Relaxed structures: Ba6Ni5O15

In Ba6Ni5O15, one Ni atom in 5 (site 3 of 3) was replaced by Mg, Al or Co. All runs used one cell of 26 atoms, in which the atoms and the lattice relaxed.

Mg substituting for Ni (site 3 of 3) in Ba6Ni5O15 (R32), 1 in 5, spin-polarized, relaxed in r2SCAN (VASP):
{"group": "R3", "cell": {"a": 10.114, "c": 12.632}, "sites": [["Ba", "9b", 0.0156, 0.348, 0.6679], ["Ba", "9b", 0.0254, 0.6878, 0.8321], ["Mg", "3a", 0, 0, 0.0985], ["Ni", "3a", 0, 0, 0.2981], ["Ni", "3a", 0, 0, 0.5002], ["Ni", "3a", 0, 0, 0.702], ["Ni", "3a", 0, 0, 0.9001], ["O", "9b", 0.0049, 0.8525, 0.9892], ["O", "9b", 0.0209, 0.1598, 0.2054], ["O", "9b", 0.0418, 0.8864, 0.6053], ["O", "9b", 0.1498, 0.0159, 0.8022], ["O", "9b", 0.1558, 0.1105, 0.3982]]}

Mg substituting for Ni (site 3 of 3) in Ba6Ni5O15 (R32), 1 in 5, spin-polarized, relaxed in PBEsol (VASP):
{"group": "R3", "cell": {"a": 9.997, "c": 12.638}, "sites": [["Ba", "9b", 0.0148, 0.348, 0.6696], ["Ba", "9b", 0.0253, 0.6875, 0.8329], ["Mg", "3a", 0, 0, 0.0982], ["Ni", "3a", 0, 0, 0.2977], ["Ni", "3a", 0, 0, 0.4999], ["Ni", "3a", 0, 0, 0.7019], ["Ni", "3a", 0, 0, 0.9], ["O", "9b", 0.0048, 0.8505, 0.9891], ["O", "9b", 0.0191, 0.1613, 0.2049], ["O", "9b", 0.0425, 0.886, 0.6051], ["O", "9b", 0.1508, 0.0157, 0.8025], ["O", "9b", 0.1556, 0.1149, 0.3967]]}

Al substituting for Ni (site 3 of 3) in Ba6Ni5O15 (R32), 1 in 5, spin-polarized, relaxed in r2SCAN (VASP):
{"group": "R3", "cell": {"a": 9.981, "c": 12.657}, "sites": [["Al", "3a", 0, 0, 0.0964], ["Ba", "9b", 0.0013, 0.3319, 0.0003], ["Ba", "9b", 0.0216, 0.6882, 0.8344], ["Ni", "3a", 0, 0, 0.2907], ["Ni", "3a", 0, 0, 0.4992], ["Ni", "3a", 0, 0, 0.7084], ["Ni", "3a", 0, 0, 0.9046], ["O", "9b", 0.0018, 0.8557, 0.9984], ["O", "9b", 0.0065, 0.8591, 0.6174], ["O", "9b", 0.0071, 0.1504, 0.1904], ["O", "9b", 0.1474, 0.1416, 0.3829], ["O", "9b", 0.1486, 0.007, 0.8096]]}

Al substituting for Ni (site 3 of 3) in Ba6Ni5O15 (R32), 1 in 5, spin-polarized, relaxed in PBEsol (VASP):
{"group": "R3", "cell": {"a": 9.862, "c": 12.654}, "sites": [["Al", "3a", 0, 0, 0.0962], ["Ba", "9b", 0.001, 0.3355, 0.6673], ["Ba", "9b", 0.0205, 0.6871, 0.8345], ["Ni", "3a", 0, 0, 0.2904], ["Ni", "3a", 0, 0, 0.4992], ["Ni", "3a", 0, 0, 0.7086], ["Ni", "3a", 0, 0, 0.9045], ["O", "9b", 0.002, 0.8536, 0.9981], ["O", "9b", 0.0052, 0.8572, 0.6177], ["O", "9b", 0.0068, 0.1523, 0.1905], ["O", "9b", 0.1479, 0.1434, 0.3825], ["O", "9b", 0.1497, 0.0066, 0.8097]]}

Co substituting for Ni (site 3 of 3) in Ba6Ni5O15 (R32), 1 in 5, spin-polarized, relaxed in r2SCAN (VASP):
{"group": "R3", "cell": {"a": 9.941, "c": 12.693}, "sites": [["Ba", "9b", 0.0006, 0.3311, 0.0005], ["Ba", "9b", 0.0219, 0.6865, 0.8337], ["Co", "3a", 0, 0, 0.0959], ["Ni", "3a", 0, 0, 0.2914], ["Ni", "3a", 0, 0, 0.5001], ["Ni", "3a", 0, 0, 0.7086], ["Ni", "3a", 0, 0, 0.9038], ["O", "9b", 0.0004, 0.8549, 0.9984], ["O", "9b", 0.0067, 0.1503, 0.1902], ["O", "9b", 0.0077, 0.8586, 0.6187], ["O", "9b", 0.1493, 0.1418, 0.3815], ["O", "9b", 0.1496, 0.0071, 0.8104]]}
